Relaxed structures: ScIn3N4

In ScIn3N4, one Sc atom in 4 was replaced by Hf or Pb. All runs used one cell of 32 atoms, in which the atoms and the lattice relaxed.

Hf substituting for Sc in ScIn3N4 (Pm), 1 in 4, relaxed in r2SCAN (VASP):
32
Lattice="-5.6604 0 6.1291 5.6769 0 6.1444 -5.6687 7.1156 -0.0076" pbc="T T T"
N -3.467 5.387 1.084
N -0.732 0 2.045
Sc -2.844 3.553 2.036
N -3.482 0 4.031
N 2.2 0 4.009
N -3.477 3.556 4.04
In -0.012 0 4.09
In -5.661 3.559 4.078
In 0.007 3.557 4.085
In -2.827 1.776 5.095
N -0.653 1.778 5.123
In 2.843 1.793 5.127
In -8.496 5.34 5.087
N -6.322 5.338 5.116
In -2.825 5.323 5.119
N -0.653 5.337 5.117
N -3.459 1.728 7.22
In -5.682 1.779 7.164
In 0.016 1.794 7.167
N 2.198 1.78 7.207
In -5.653 5.322 7.16
N -3.471 5.336 7.2
In -0.014 5.337 7.172
Hf -2.836 0 8.172
N -0.78 0 8.179
Sc 2.839 0 8.169
N -6.404 3.557 8.172
Sc -2.836 3.562 8.173
N -0.736 3.558 8.18
In 0.024 0 10.238
N -3.469 3.56 10.177
N -0.644 1.779 11.254

Hf substituting for Sc in ScIn3N4 (Pm), 1 in 4, relaxed in PBEsol (VASP):
32
Lattice="-5.641 0 6.1031 5.6573 0 6.1182 -5.6492 7.0858 -0.0075" pbc="T T T"
N -3.455 5.359 1.079
N -0.735 0 2.037
Sc -2.835 3.538 2.025
N -3.467 0 4.009
N 2.191 0 3.996
N -3.464 3.542 4.017
In -0.012 0 4.073
In -5.64 3.544 4.059
In 0.009 3.542 4.066
In -2.817 1.77 5.072
N -0.651 1.771 5.103
In 2.833 1.786 5.106
In -8.467 5.316 5.065
N -6.3 5.315 5.095
In -2.816 5.3 5.099
N -0.651 5.314 5.095
In -5.662 1.772 7.136
In 0.019 1.786 7.139
In -5.631 5.299 7.131
In -0.012 5.313 7.143
N -3.447 1.727 7.19
N 2.194 1.772 7.182
N -3.456 5.314 7.174
Hf -2.827 0 8.136
N -0.776 0 8.145
Sc 2.83 0 8.133
N -6.39 3.543 8.138
Sc -2.827 3.548 8.136
N -0.741 3.543 8.145
N -3.456 3.544 10.127
In 0.026 0 10.194
N -0.643 1.771 11.206

Pb substituting for Sc in ScIn3N4 (Pm), 1 in 4, relaxed in r2SCAN (VASP):
32
Lattice="-5.7075 0 6.1522 5.7111 0 6.1555 -5.7093 7.1217 -0.0017" pbc="T T T"
N -3.567 5.259 1.01
Sc -2.857 3.545 2.049
N -0.756 0 2.056
N -3.522 3.572 4.046
N -3.492 0 4.066
In -0.046 0 4.111
In -5.704 3.555 4.09
In 0.006 3.567 4.091
N 2.137 0 4.166
In -2.855 1.796 5.105
N -0.679 1.796 5.137
In 2.855 1.803 5.15
In -8.564 5.325 5.104
N -6.389 5.325 5.135
In -2.854 5.318 5.148
N -0.679 5.345 5.124
In -5.755 1.784 7.189
In 0.049 1.814 7.171
N 2.231 1.786 7.233
N -3.565 1.863 7.164
In -5.661 5.308 7.169
N -3.478 5.336 7.231
In -0.046 5.338 7.191
Pb -2.837 0 8.197
N -0.582 0 8.197
Sc 2.837 0 8.199
N -0.75 3.548 8.206
N -6.459 3.574 8.204
Sc -2.856 3.577 8.203
N -3.521 3.55 10.2
In 0.041 0 10.284
N -0.677 1.777 11.278

Pb substituting for Sc in ScIn3N4 (Pm), 1 in 4, relaxed in PBEsol (VASP):
32
Lattice="-5.6871 0 6.1246 5.692 0 6.1291 -5.6896 7.0936 -0.0023" pbc="T T T"
N -3.55 5.239 1.012
N -0.759 0 2.046
Sc -2.846 3.528 2.04
N -3.48 0 4.04
N -3.507 3.557 4.024
In -0.045 0 4.092
N 2.133 0 4.141
In -5.682 3.541 4.07
In 0.008 3.552 4.073
In -2.843 1.788 5.081
N -0.676 1.789 5.114
In 2.847 1.798 5.128
In -8.533 5.306 5.079
N -6.366 5.305 5.112
In -2.843 5.296 5.126
N -0.675 5.323 5.102
In 0.049 1.807 7.141
N -3.547 1.854 7.139
In -5.64 5.286 7.139
In -5.733 1.777 7.159
N 2.224 1.777 7.206
N -3.465 5.317 7.204
In -0.043 5.317 7.162
Pb -2.829 0 8.16
N -0.593 0 8.16
Sc 2.831 0 8.161
N -0.754 3.535 8.17
N -6.444 3.559 8.168
Sc -2.844 3.566 8.167
In 0.042 0 10.239
N -3.505 3.537 10.15
N -0.673 1.771 11.229
